Relaxed structures from a DFT study of interstitial H in BN (P63/mmc)

They can include metastable forms and reference structures, such as a clean host or a free molecule. Learned potentials proposed many of the starting structures, and made any amorphous part.

A periodic cell (B100HN100, atomic moments summing to 0.7 μB), relaxed in r2SCAN+rVV10:
201
Lattice="12.5026 0 0 6.2513 10.8276 0 0 0 13.0573" pbc="T T T"
H 17.516 10.113 0.177
B 17.506 10.106 1.536
N 3.752 0.722 1.631
N 6.253 0.722 1.629
B 2.5 1.442 1.638
B 5.003 1.443 1.625
B 7.505 1.442 1.635
N 2.503 2.887 1.632
N 5.002 2.887 1.623
N 7.503 2.887 1.631
B 3.752 3.609 1.626
B 6.253 3.609 1.626
B 8.753 3.611 1.642
B 13.755 3.611 1.643
N 3.753 5.053 1.63
N 6.253 5.052 1.631
N 8.753 5.053 1.632
N 11.254 5.055 1.633
N 13.755 5.052 1.631
B 5.003 5.777 1.636
B 7.504 5.773 1.641
B 10.003 5.774 1.632
B 12.505 5.774 1.632
B 15.003 5.773 1.641
N 10.006 7.217 1.632
N 12.502 7.217 1.632
B 11.254 7.941 1.631
N 11.254 9.384 1.63
B 10.005 10.105 1.642
B 12.502 10.105 1.639
N 1.25 0.721 1.66
N 8.755 0.721 1.656
N 11.254 0.744 1.731
B 10.004 1.451 1.685
B 12.504 1.451 1.686
N 10.002 2.894 1.667
N 12.506 2.894 1.668
B 11.254 3.612 1.659
N 5.003 7.22 1.656
N 7.508 7.213 1.665
N 15 7.213 1.663
B 6.259 7.937 1.686
B 8.756 7.938 1.657
B 13.752 7.938 1.654
B 16.248 7.937 1.68
N 6.272 9.373 1.73
N 8.76 9.382 1.667
N 13.748 9.382 1.662
N 16.236 9.373 1.722
B 7.509 10.101 1.687
B 14.999 10.101 1.682
B 1.25 0.722 4.902
B 3.751 0.722 4.899
B 6.252 0.722 4.898
B 8.753 0.722 4.902
B 11.253 0.72 4.898
N 2.501 1.444 4.901
N 5.001 1.444 4.897
N 7.502 1.444 4.9
N 10.002 1.443 4.904
N 12.503 1.444 4.904
B 2.501 2.887 4.899
B 5.002 2.887 4.897
B 7.502 2.887 4.899
B 10.003 2.886 4.901
B 12.503 2.887 4.901
N 3.751 3.609 4.898
N 6.252 3.609 4.897
N 8.752 3.609 4.901
N 11.253 3.609 4.902
N 13.753 3.609 4.9
B 3.751 5.053 4.898
B 6.252 5.053 4.899
B 8.752 5.053 4.899
B 11.253 5.053 4.899
B 13.753 5.053 4.899
N 5.001 5.774 4.9
N 7.502 5.775 4.9
N 10.002 5.775 4.899
N 12.503 5.775 4.898
N 15.003 5.775 4.9
B 5.002 7.219 4.901
B 7.501 7.219 4.901
B 10.002 7.218 4.899
B 12.503 7.219 4.898
B 15.004 7.219 4.9
N 6.252 7.94 4.904
N 8.752 7.94 4.901
N 11.253 7.94 4.898
N 13.753 7.94 4.9
N 16.254 7.94 4.903
B 6.25 9.385 4.899
B 8.751 9.384 4.901
B 11.253 9.384 4.898
B 13.754 9.384 4.9
B 16.255 9.385 4.898
N 7.502 10.106 4.904
N 10.002 10.105 4.9
N 12.503 10.105 4.899
N 15.003 10.106 4.903
N 17.504 10.106 4.907
N 1.25 0.722 8.131
N 3.751 0.722 8.145
N 6.252 0.722 8.144
N 8.752 0.722 8.13
N 11.252 0.722 8.122
B 2.501 1.444 8.14
B 5.001 1.444 8.146
B 7.501 1.444 8.139
B 10.002 1.444 8.127
B 12.503 1.444 8.128
N 2.501 2.888 8.145
N 5.001 2.887 8.148
N 7.502 2.888 8.144
N 10.002 2.887 8.136
N 12.503 2.887 8.137
B 3.751 3.609 8.146
B 6.251 3.609 8.146
B 8.752 3.609 8.142
B 11.252 3.609 8.139
B 13.753 3.609 8.142
N 3.751 5.053 8.144
N 6.251 5.053 8.144
N 8.752 5.053 8.145
N 11.252 5.053 8.145
N 13.753 5.053 8.145
B 5.001 5.775 8.139
B 7.502 5.775 8.142
B 10.002 5.775 8.145
B 12.502 5.775 8.145
B 15.003 5.775 8.142
N 5.001 7.218 8.13
N 7.502 7.218 8.136
N 10.002 7.218 8.145
N 12.503 7.219 8.144
N 15.003 7.218 8.136
B 6.251 7.94 8.127
B 8.752 7.94 8.139
B 11.252 7.94 8.145
B 13.753 7.94 8.138
B 16.253 7.94 8.127
N 6.252 9.384 8.122
N 8.752 9.384 8.137
N 11.252 9.384 8.145
N 13.753 9.384 8.136
N 16.253 9.384 8.121
B 7.502 10.106 8.128
B 10.002 10.105 8.142
B 12.502 10.106 8.142
B 15.003 10.106 8.127
B 17.504 10.106 8.119
N 17.503 10.106 11.231
B 11.252 0.729 11.294
N 10.002 1.444 11.345
N 12.502 1.444 11.347
N 6.251 7.941 11.345
N 16.253 7.941 11.345
B 6.257 9.38 11.295
B 16.247 9.38 11.294
N 7.501 10.106 11.347
N 15.003 10.106 11.345
B 1.251 0.723 11.363
B 3.751 0.722 11.414
B 6.251 0.722 11.413
B 8.751 0.723 11.361
N 2.499 1.444 11.405
N 5.001 1.444 11.421
N 7.502 1.443 11.403
B 2.5 2.888 11.414
B 5.001 2.888 11.421
B 7.502 2.888 11.413
B 10.002 2.889 11.389
B 12.502 2.889 11.39
N 3.75 3.61 11.421
N 6.251 3.609 11.42
N 8.752 3.609 11.414
N 11.252 3.609 11.402
N 13.752 3.609 11.414
B 3.75 5.053 11.413
B 6.252 5.053 11.413
B 8.752 5.053 11.419
B 11.252 5.053 11.417
B 13.752 5.053 11.419
N 5.001 5.776 11.403
N 7.501 5.775 11.414
N 10.002 5.775 11.42
N 12.502 5.775 11.42
N 15.003 5.775 11.413
B 5.001 7.217 11.361
B 7.502 7.218 11.389
B 10.002 7.218 11.417
B 12.502 7.218 11.416
B 15.001 7.218 11.388
N 8.751 7.94 11.402
N 11.252 7.941 11.419
N 13.753 7.94 11.4
B 8.753 9.383 11.39
B 11.252 9.384 11.419
B 13.751 9.383 11.388
N 10.001 10.106 11.414
N 12.503 10.105 11.413

A periodic cell (B48HN48, charge +1), relaxed in HSE06:
97
Lattice="3.7508 -6.4965 6.5286 -7.5016 0 6.5286 -5.001 -8.662 0" pbc="T T T"
B -3.745 -9.39 1.621
N -6.247 -7.945 1.632
N -3.746 -7.945 1.636
B -4.996 -7.224 1.616
B -2.495 -7.222 1.625
N -4.996 -5.781 1.632
N -2.497 -5.779 1.623
B -3.746 -5.056 1.618
B -1.247 -5.056 1.619
N -3.747 -3.614 1.613
N -1.247 -3.614 1.612
B -2.496 -2.891 1.609
B 0.003 -2.892 1.615
N -2.496 -1.447 1.611
N 0.005 -1.449 1.619
B -1.245 -0.728 1.616
B -7.511 -10.115 4.843
N -8.751 -9.388 4.845
B -6.251 -3.596 4.849
B -3.748 -3.598 4.84
N -4.998 -2.888 4.843
N -2.497 -2.89 4.843
B -3.744 -12.277 4.88
N -4.998 -11.552 4.874
N -2.494 -11.556 4.876
B -4.995 -10.119 4.87
B -2.481 -10.121 4.867
N -6.25 -9.392 4.861
N -3.741 -9.392 4.87
N -1.24 -9.392 4.869
B -6.306 -7.978 4.906
B -3.687 -7.979 4.908
B -1.229 -7.953 4.867
B -8.763 -7.949 4.852
N -7.502 -7.224 4.862
N -2.489 -7.225 4.868
N 0.007 -7.223 4.876
B -7.506 -5.774 4.866
B -2.489 -5.775 4.867
B 0.006 -5.78 4.881
B -4.997 -5.709 4.896
N -6.248 -5.05 4.857
N -3.745 -5.051 4.853
N -1.248 -5.057 4.873
N 1.252 -5.055 4.887
B -1.248 -3.613 4.863
B -5.004 -1.443 4.851
N -4.996 -7.22 5.135
H -4.99 -7.208 6.183
B -3.747 -13.719 8.147
N -6.247 -12.276 8.146
B -7.496 -11.554 8.149
N -9.997 -10.111 8.148
B -1.245 -9.388 8.146
N -1.246 -7.945 8.145
B 0.006 -7.222 8.141
N 0.005 -5.779 8.144
B -1.243 -5.056 8.147
N -6.247 -3.614 8.148
N -3.746 -3.615 8.146
B -4.996 -2.892 8.149
N -3.745 -12.276 8.152
B -4.996 -11.557 8.153
B -2.495 -11.555 8.151
N -7.496 -10.11 8.153
N -4.996 -10.111 8.164
N -2.497 -10.111 8.152
B -8.747 -9.39 8.154
B -6.247 -9.393 8.175
B -3.745 -9.393 8.172
N -8.747 -7.945 8.158
N -6.245 -7.944 8.186
N -3.747 -7.944 8.179
B -7.501 -7.221 8.174
B -4.996 -7.224 8.242
B -2.491 -7.22 8.166
N -7.497 -5.779 8.159
N -4.997 -5.783 8.176
N -2.496 -5.779 8.153
B -6.25 -5.054 8.167
B -3.743 -5.055 8.166
B -7.502 -14.44 11.4
N -8.749 -13.719 11.412
N -6.25 -13.72 11.391
B -8.744 -12.278 11.408
B -6.248 -12.277 11.4
N -7.494 -11.556 11.406
N -4.994 -11.554 11.398
B -7.49 -10.115 11.404
B -4.996 -10.108 11.4
N -6.244 -9.388 11.406
N -3.748 -9.384 11.389
B -6.244 -7.946 11.409
B -3.749 -7.939 11.4
N -4.998 -7.22 11.408
N -2.498 -7.221 11.394
B -4.998 -5.777 11.415

A periodic cell (B48HN48, net moment 1 μB), relaxed in HSE06:
97
Lattice="3.7508 -6.4965 6.5286 -7.5016 0 6.5286 -5.001 -8.662 0" pbc="T T T"
B -1.237 -0.713 1.541
B -2.488 -7.212 1.644
N -2.486 -5.768 1.646
B -1.237 -5.043 1.639
B -3.731 -9.379 1.684
N -6.241 -7.908 1.716
N -3.738 -7.932 1.666
B -4.989 -7.204 1.692
N -4.986 -5.762 1.68
B -3.736 -5.045 1.667
N -3.742 -3.604 1.673
N -1.237 -3.601 1.657
B -2.493 -2.881 1.682
B 0.019 -2.883 1.679
N -2.509 -1.446 1.705
N 0.034 -1.447 1.713
N 0.012 -7.211 4.835
N 1.262 -5.044 4.836
B -3.74 -12.261 4.876
N -4.989 -11.541 4.901
N -2.489 -11.54 4.885
B -7.489 -10.097 4.906
B -4.991 -10.097 4.907
B -2.491 -10.096 4.896
N -8.741 -9.376 4.901
N -6.24 -9.375 4.917
N -3.739 -9.375 4.91
N -1.239 -9.375 4.884
B -8.74 -7.933 4.899
B -6.241 -7.932 4.911
B -3.74 -7.932 4.912
B -1.24 -7.932 4.875
N -7.491 -7.209 4.909
N -4.99 -7.209 4.916
N -2.488 -7.21 4.901
B -7.49 -5.766 4.899
B -4.989 -5.767 4.911
B -2.488 -5.767 4.901
B 0.011 -5.766 4.851
N -6.239 -5.044 4.901
N -3.738 -5.045 4.91
N -1.237 -5.045 4.889
B -6.238 -3.601 4.876
B -3.738 -3.602 4.905
B -1.239 -3.6 4.9
N -4.989 -2.879 4.889
N -2.489 -2.879 4.909
B -4.988 -1.436 4.877
H 2.526 -7.2 6.714
B -7.488 -11.54 8.15
N -7.486 -10.097 8.148
N -4.988 -10.096 8.147
B -6.237 -9.375 8.139
N -6.24 -7.932 8.135
N -3.739 -7.933 8.14
B -7.489 -7.209 8.144
B -4.989 -7.212 8.135
N -4.987 -5.769 8.14
N -2.488 -5.766 8.147
B -3.737 -5.045 8.144
B -3.74 -13.698 8.211
N -6.24 -12.263 8.155
N -3.741 -12.255 8.195
B -4.991 -11.539 8.165
B -2.487 -11.54 8.194
N -9.983 -10.099 8.191
N -2.489 -10.098 8.172
B -8.736 -9.377 8.163
B -3.737 -9.376 8.151
B -1.239 -9.376 8.187
N -8.738 -7.933 8.156
N -1.245 -7.934 8.185
B -2.49 -7.21 8.156
B 0.006 -7.213 8.203
N -7.488 -5.766 8.151
N 0.013 -5.766 8.181
B -6.236 -5.047 8.156
B -1.236 -5.045 8.159
N -6.233 -3.606 8.185
N -3.736 -3.602 8.152
B -4.985 -2.88 8.176
B -6.247 -7.936 11.319
B -3.732 -7.936 11.321
N -4.989 -7.21 11.275
B -4.99 -5.758 11.32
B -7.489 -14.427 11.379
N -8.741 -13.706 11.364
N -6.24 -13.706 11.415
B -8.741 -12.262 11.398
B -6.242 -12.262 11.414
N -7.491 -11.54 11.412
N -4.99 -11.54 11.414
B -7.492 -10.097 11.398
B -4.99 -10.099 11.377
N -6.24 -9.376 11.362
N -3.738 -9.376 11.364
N -2.489 -7.21 11.366

A periodic cell (B48HN48, charge -1), relaxed in HSE06:
97
Lattice="3.7508 -6.4965 6.5286 -7.5016 0 6.5286 -5.001 -8.662 0" pbc="T T T"
B -1.23 -0.711 1.382
N -3.74 -7.933 1.709
B -2.498 -7.213 1.663
N -4.989 -5.757 1.73
N -2.489 -5.766 1.664
B -3.741 -5.042 1.703
B -1.24 -5.034 1.652
N -3.747 -3.604 1.715
N -1.237 -3.599 1.69
B -2.495 -2.864 1.73
B 0.022 -2.865 1.739
B -3.746 -9.391 1.752
N -6.241 -7.9 1.802
B -5.006 -7.211 1.754
N -2.514 -1.45 1.77
N 0.04 -1.453 1.814
N 0.015 -7.211 4.794
B 0.014 -5.768 4.829
N 1.264 -5.048 4.8
B -3.738 -12.268 4.872
N -4.987 -11.544 4.916
N -2.488 -11.543 4.89
B -7.489 -10.096 4.907
B -4.991 -10.098 4.912
B -2.489 -10.098 4.906
N -8.743 -9.375 4.907
N -6.24 -9.375 4.935
N -3.738 -9.375 4.928
N -1.238 -9.374 4.888
B -8.741 -7.933 4.901
B -6.24 -7.934 4.912
B -3.74 -7.932 4.924
B -1.235 -7.93 4.871
N -7.492 -7.208 4.919
N -4.989 -7.207 4.929
N -2.487 -7.21 4.913
B -7.492 -5.766 4.9
B -4.991 -5.765 4.918
B -2.486 -5.766 4.909
N -6.242 -5.041 4.904
N -3.738 -5.044 4.92
N -1.236 -5.045 4.893
B -6.244 -3.596 4.867
B -3.74 -3.6 4.908
B -1.238 -3.6 4.908
N -4.991 -2.878 4.886
N -2.489 -2.88 4.921
B -4.994 -1.433 4.866
H 2.556 -7.202 6.704
B -7.485 -11.543 8.148
N -7.486 -10.098 8.142
N -4.989 -10.095 8.131
B -6.238 -9.375 8.116
B -3.738 -9.374 8.133
N -6.244 -7.932 8.096
N -3.741 -7.931 8.1
B -7.494 -7.208 8.125
B -4.991 -7.211 8.1
B -2.487 -7.213 8.143
N -7.49 -5.765 8.142
N -4.986 -5.768 8.104
N -2.486 -5.768 8.131
B -3.734 -5.047 8.126
N -6.238 -12.264 8.155
N -3.743 -12.251 8.233
B -4.987 -11.54 8.172
B -2.489 -11.54 8.226
N -9.978 -10.102 8.24
N -2.493 -10.096 8.178
B -8.739 -9.378 8.176
B -1.24 -9.375 8.209
N -8.741 -7.934 8.156
N -1.247 -7.934 8.205
B 0.023 -7.223 8.241
N 0.014 -5.767 8.202
B -1.227 -5.051 8.161
B -6.236 -5.044 8.153
N -6.229 -3.61 8.223
N -3.733 -3.604 8.152
B -4.985 -2.881 8.205
B -3.722 -13.706 8.262
N -4.991 -7.21 11.054
B -6.233 -7.928 11.233
B -3.747 -7.928 11.235
B -4.99 -5.775 11.238
N -8.742 -13.709 11.324
N -6.239 -9.373 11.318
N -3.743 -9.372 11.32
N -2.493 -7.21 11.325
B -7.493 -14.43 11.354
N -6.242 -13.707 11.413
B -8.741 -12.266 11.394
B -6.242 -12.264 11.414
N -7.491 -11.539 11.415
N -4.992 -11.539 11.41
B -7.489 -10.094 11.39
B -4.991 -10.095 11.351

A periodic cell (B48HN48, charge +1), relaxed in DD-RSH-CAM:
97
Lattice="3.7508 -6.4965 6.5286 -7.5016 0 6.5286 -5.001 -8.662 0" pbc="T T T"
B -3.745 -9.391 1.62
N -6.245 -7.945 1.628
N -3.748 -7.945 1.63
B -4.996 -7.221 1.617
B -2.497 -7.222 1.623
N -4.997 -5.778 1.63
N -2.496 -5.779 1.622
B -3.745 -5.056 1.619
B -1.248 -5.054 1.621
N -3.747 -3.614 1.617
N -1.244 -3.613 1.615
B -2.495 -2.893 1.614
B 0.006 -2.892 1.617
N -2.495 -1.449 1.616
N 0.005 -1.448 1.62
B -1.246 -0.728 1.617
B -3.745 -12.277 4.875
N -2.494 -11.557 4.873
N -4.997 -11.549 4.871
B -7.511 -10.117 4.855
B -4.998 -10.117 4.871
B -2.48 -10.123 4.867
N -8.75 -9.388 4.859
N -6.254 -9.389 4.867
N -3.74 -9.392 4.871
N -1.242 -9.389 4.87
B -6.31 -7.978 4.892
B -3.682 -7.982 4.894
B -1.226 -7.951 4.867
B -8.767 -7.949 4.861
N -7.505 -7.226 4.869
N -2.489 -7.226 4.87
N 0.01 -7.223 4.873
B -7.505 -5.775 4.871
B -2.489 -5.775 4.869
B 0.007 -5.779 4.876
B -4.998 -5.706 4.886
N -3.747 -5.051 4.861
N -1.249 -5.057 4.87
N 1.253 -5.056 4.88
N -6.248 -5.049 4.864
B -6.252 -3.594 4.858
B -3.747 -3.598 4.852
B -1.246 -3.612 4.865
N -4.997 -2.888 4.857
N -2.498 -2.891 4.854
B -5.002 -1.444 4.862
N -4.995 -7.221 5.112
H -4.994 -7.211 6.14
B -3.746 -13.72 8.147
N -6.246 -12.276 8.147
B -1.245 -9.388 8.15
N -1.245 -7.944 8.149
B 0.007 -7.223 8.145
N 0.005 -5.779 8.147
B -1.243 -5.057 8.149
N -3.747 -12.277 8.151
B -7.496 -11.555 8.151
B -4.997 -11.555 8.151
B -2.498 -11.554 8.151
N -9.996 -10.111 8.15
N -7.498 -10.111 8.153
N -4.997 -10.11 8.159
N -2.497 -10.11 8.155
B -8.747 -9.387 8.154
B -6.249 -9.394 8.168
B -3.746 -9.393 8.167
N -8.748 -7.943 8.157
N -6.245 -7.944 8.175
N -3.749 -7.944 8.171
B -7.501 -7.221 8.168
B -4.997 -7.222 8.231
B -2.491 -7.222 8.164
N -7.498 -5.779 8.158
N -4.995 -5.781 8.169
N -2.494 -5.781 8.155
B -6.25 -5.056 8.165
B -3.74 -5.055 8.164
N -6.245 -3.616 8.15
N -3.746 -3.615 8.151
B -4.996 -2.892 8.151
B -7.502 -14.441 11.402
N -8.749 -13.719 11.409
N -6.252 -13.719 11.398
B -8.744 -12.279 11.406
B -6.249 -12.276 11.403
N -7.495 -11.554 11.407
N -4.993 -11.555 11.402
B -7.491 -10.113 11.405
B -4.996 -10.108 11.402
N -6.244 -9.39 11.405
N -3.747 -9.384 11.396
B -6.241 -7.946 11.406
B -3.748 -7.94 11.402
N -4.996 -7.221 11.404
N -2.497 -7.222 11.399
B -4.997 -5.778 11.41

A periodic cell (B48HN48, net moment 1 μB), relaxed in DD-RSH-CAM:
97
Lattice="3.7508 -6.4965 6.5286 -7.5016 0 6.5286 -5.001 -8.662 0" pbc="T T T"
B -2.487 -7.212 1.645
N -2.486 -5.768 1.647
B -1.237 -5.044 1.641
B -1.237 -0.713 1.56
B -3.73 -9.379 1.681
N -6.241 -7.906 1.712
N -3.738 -7.932 1.665
B -4.988 -7.204 1.688
N -4.986 -5.761 1.678
B -3.736 -5.045 1.666
N -3.742 -3.604 1.672
N -1.237 -3.601 1.657
B -2.493 -2.882 1.679
B 0.02 -2.883 1.676
N -2.51 -1.447 1.702
N 0.035 -1.448 1.708
N 0.012 -7.21 4.837
N 1.262 -5.044 4.838
B -3.74 -12.261 4.874
N -4.989 -11.541 4.898
N -2.489 -11.54 4.883
B -7.488 -10.097 4.904
B -4.991 -10.097 4.905
B -2.491 -10.096 4.894
N -8.741 -9.376 4.899
N -6.24 -9.375 4.916
N -3.74 -9.375 4.908
N -1.239 -9.375 4.882
B -8.74 -7.933 4.897
B -6.241 -7.932 4.909
B -3.74 -7.932 4.909
B -1.24 -7.932 4.874
N -7.491 -7.209 4.907
N -4.99 -7.209 4.914
N -2.489 -7.21 4.899
B -7.49 -5.766 4.896
B -4.989 -5.767 4.909
B -2.488 -5.767 4.899
B 0.011 -5.766 4.852
N -6.239 -5.044 4.899
N -3.738 -5.045 4.908
N -1.237 -5.045 4.888
B -6.238 -3.601 4.875
B -3.738 -3.602 4.902
B -1.239 -3.6 4.898
N -4.988 -2.879 4.887
N -2.489 -2.879 4.907
B -4.988 -1.436 4.876
H 2.526 -7.2 6.722
N -7.486 -10.097 8.149
N -4.988 -10.096 8.149
B -6.237 -9.375 8.142
N -6.24 -7.932 8.138
N -3.739 -7.933 8.144
B -7.489 -7.209 8.146
B -4.989 -7.212 8.139
N -4.987 -5.769 8.143
N -2.488 -5.766 8.149
B -3.737 -5.044 8.146
B -3.74 -13.697 8.208
N -6.24 -12.263 8.155
N -3.741 -12.255 8.194
B -7.488 -11.54 8.151
B -4.991 -11.539 8.165
B -2.487 -11.54 8.192
N -9.982 -10.099 8.19
N -2.489 -10.098 8.172
B -8.736 -9.377 8.163
B -3.737 -9.376 8.153
B -1.239 -9.376 8.187
N -8.738 -7.933 8.157
N -1.246 -7.934 8.185
B -2.49 -7.209 8.158
B 0.005 -7.213 8.201
N -7.488 -5.766 8.153
N 0.012 -5.766 8.181
B -6.235 -5.047 8.158
B -1.237 -5.045 8.16
N -6.233 -3.607 8.184
N -3.736 -3.602 8.153
B -4.985 -2.881 8.176
B -6.247 -7.936 11.325
B -3.732 -7.936 11.327
N -4.989 -7.21 11.286
B -4.99 -5.758 11.326
B -7.489 -14.427 11.379
N -8.741 -13.706 11.365
N -6.24 -13.706 11.413
B -8.741 -12.262 11.397
B -6.242 -12.262 11.411
N -7.491 -11.54 11.409
N -4.991 -11.54 11.412
B -7.492 -10.097 11.396
B -4.99 -10.099 11.378
N -6.24 -9.376 11.364
N -3.739 -9.376 11.366
N -2.489 -7.209 11.368

A periodic cell (B48HN48, charge -1), relaxed in DD-RSH-CAM:
97
Lattice="3.7508 -6.4965 6.5286 -7.5016 0 6.5286 -5.001 -8.662 0" pbc="T T T"
B -1.23 -0.712 1.376
B -3.744 -9.393 1.739
N -3.742 -7.934 1.701
B -5.009 -7.21 1.746
B -2.501 -7.213 1.662
N -4.991 -5.757 1.717
N -2.491 -5.765 1.665
B -3.745 -5.041 1.694
B -1.241 -5.033 1.654
N -3.745 -3.604 1.703
N -1.238 -3.598 1.688
B -2.496 -2.861 1.727
B 0.023 -2.864 1.731
N -6.24 -7.9 1.796
N 0.045 -1.454 1.801
N -2.515 -1.449 1.769
N 0.015 -7.211 4.804
B 0.014 -5.768 4.833
N 1.263 -5.046 4.808
B -3.74 -12.265 4.868
N -4.99 -11.543 4.906
N -2.489 -11.542 4.88
B -7.49 -10.095 4.902
B -4.992 -10.097 4.903
B -2.489 -10.097 4.895
N -8.744 -9.373 4.903
N -6.24 -9.376 4.93
N -3.738 -9.375 4.916
N -1.236 -9.376 4.879
B -8.742 -7.931 4.898
B -6.24 -7.935 4.908
B -3.737 -7.932 4.915
B -1.234 -7.932 4.867
N -7.492 -7.209 4.916
N -4.988 -7.21 4.923
N -2.484 -7.209 4.904
B -7.491 -5.767 4.898
B -4.989 -5.768 4.913
B -2.488 -5.766 4.903
N -6.24 -5.043 4.902
N -3.739 -5.043 4.915
N -1.237 -5.046 4.888
B -6.243 -3.598 4.867
B -3.739 -3.598 4.905
B -1.239 -3.602 4.901
N -4.992 -2.877 4.885
N -2.489 -2.879 4.915
B -4.993 -1.433 4.866
H 2.547 -7.202 6.709
N -7.486 -10.1 8.147
N -4.993 -10.094 8.141
B -6.241 -9.373 8.129
B -3.74 -9.376 8.144
N -6.242 -7.93 8.115
N -3.741 -7.933 8.119
B -7.495 -7.208 8.137
B -4.989 -7.21 8.121
N -4.986 -5.768 8.121
N -2.484 -5.768 8.142
B -3.733 -5.048 8.136
N -6.235 -12.264 8.159
N -3.742 -12.252 8.224
B -7.483 -11.545 8.151
B -4.985 -11.539 8.173
B -2.49 -11.538 8.218
N -9.976 -10.103 8.221
N -2.493 -10.094 8.18
B -8.738 -9.377 8.172
B -1.239 -9.376 8.204
N -8.742 -7.932 8.16
N -1.249 -7.935 8.201
B -2.488 -7.213 8.152
B 0.022 -7.226 8.242
N -7.49 -5.766 8.152
N 0.017 -5.768 8.205
B -1.224 -5.052 8.166
B -6.237 -5.044 8.158
N -6.228 -3.61 8.21
N -3.731 -3.605 8.154
B -4.984 -2.882 8.195
B -3.719 -13.706 8.26
N -4.99 -7.21 11.089
N -8.743 -13.708 11.332
N -6.238 -9.373 11.328
N -3.74 -9.373 11.332
B -6.234 -7.928 11.25
B -3.747 -7.928 11.253
N -2.493 -7.21 11.334
B -4.991 -5.774 11.255
B -7.494 -14.43 11.359
N -6.244 -13.705 11.409
B -8.743 -12.265 11.389
B -6.24 -12.262 11.41
N -7.491 -11.542 11.406
N -4.99 -11.539 11.408
B -7.487 -10.096 11.387
B -4.989 -10.095 11.357

A periodic cell (B48HN48, atomic moments summing to 0.7 μB), relaxed in r2SCAN+rVV10:
97
Lattice="3.7508 -6.4965 6.5286 -7.5016 0 6.5286 -5.001 -8.662 0" pbc="T T T"
B -3.751 -9.397 1.623
N -6.252 -7.954 1.6
N -3.754 -7.954 1.607
B -5.002 -7.231 1.601
B -2.504 -7.232 1.628
N -5.002 -5.788 1.605
N -2.499 -5.789 1.617
B -3.749 -5.068 1.609
B -1.249 -5.066 1.631
N -3.748 -3.625 1.622
N -1.25 -3.621 1.626
B -2.499 -2.899 1.626
B 0 -2.897 1.631
N -2.499 -1.455 1.619
N -0.001 -1.453 1.618
B -1.25 -0.735 1.603
N -5.001 -7.233 4.709
B -5.005 -10.119 4.846
N -6.255 -9.396 4.827
N -3.753 -9.398 4.83
B -6.26 -7.956 4.773
B -3.744 -7.958 4.775
N -7.504 -7.234 4.829
N -2.501 -7.231 4.832
B -7.504 -5.789 4.847
B -5.003 -5.782 4.775
B -2.503 -5.787 4.847
N -6.252 -5.068 4.832
N -3.754 -5.064 4.829
B -3.752 -12.284 4.902
N -5.002 -11.561 4.885
N -2.503 -11.561 4.9
B -7.505 -10.122 4.869
B -2.5 -10.118 4.876
N -8.753 -9.397 4.884
N -1.251 -9.396 4.891
B -8.756 -7.955 4.874
B -1.249 -7.953 4.878
N 0 -7.231 4.904
B -0.002 -5.788 4.904
N -1.253 -5.066 4.887
N 1.248 -5.064 4.909
B -6.254 -3.623 4.876
B -3.755 -3.62 4.871
B -1.251 -3.622 4.887
N -5.005 -2.899 4.887
N -2.502 -2.903 4.885
B -5.004 -1.455 4.902
H -5.002 -7.24 6.705
B -3.752 -13.728 8.148
N -3.752 -12.286 8.147
B -5.003 -7.234 8.062
N -6.254 -12.284 8.174
B -7.506 -11.563 8.195
B -5.002 -11.562 8.168
B -2.501 -11.565 8.156
N -10.004 -10.119 8.17
N -7.505 -10.123 8.208
N -5.001 -10.119 8.193
N -2.496 -10.125 8.188
B -8.754 -9.399 8.191
B -6.256 -9.4 8.225
B -3.744 -9.4 8.218
B -1.247 -9.399 8.178
N -8.76 -7.956 8.19
N -1.244 -7.956 8.193
B -7.509 -7.236 8.216
B -2.496 -7.239 8.219
B 0.002 -7.232 8.158
N -7.502 -5.79 8.186
N -2.501 -5.792 8.194
N -0.001 -5.789 8.153
B -6.251 -5.063 8.217
B -3.751 -5.063 8.223
B -1.252 -5.066 8.171
N -6.254 -3.619 8.195
N -3.753 -3.621 8.207
B -5.003 -2.899 8.192
N -6.272 -7.965 8.262
N -3.735 -7.965 8.261
N -5.001 -5.769 8.258
B -7.504 -14.447 11.436
N -8.753 -13.726 11.445
N -6.252 -13.727 11.43
B -8.753 -12.282 11.434
B -6.252 -12.284 11.434
N -7.501 -11.562 11.439
N -5 -11.562 11.42
B -7.503 -10.119 11.438
B -5.002 -10.118 11.437
N -6.252 -9.398 11.444
N -3.751 -9.397 11.435
B -6.25 -7.954 11.44
B -3.753 -7.953 11.44
N -5.002 -7.229 11.446
N -2.502 -7.229 11.442
B -5.003 -5.787 11.441
